Relaxed structures: SiGe

The crystal structure of SiGe was changed from Cm to NiAs type, zinc blende or wurtzite. The composition was held, and the atoms and the lattice relaxed within each structure's symmetry.

SiGe (Cm), relaxed in PBEsol:
{"group": "Cm", "cell": {"a": 14.556, "b": 3.906, "c": 6.755, "beta": 117.65}, "sites": [["Ge", "2a", 0.0293, 0.5, 0.2004], ["Ge", "2a", 0.0341, 0, 0.6966], ["Ge", "2a", 0.2197, 0.5, 0.3868], ["Ge", "2a", 0.4668, 0, 0.7992], ["Si", "2a", 0.2217, 0, 0.888], ["Si", "2a", 0.2808, 0, 0.617], ["Si", "2a", 0.2818, 0.5, 0.1119], ["Si", "2a", 0.4659, 0.5, 0.3001]]}
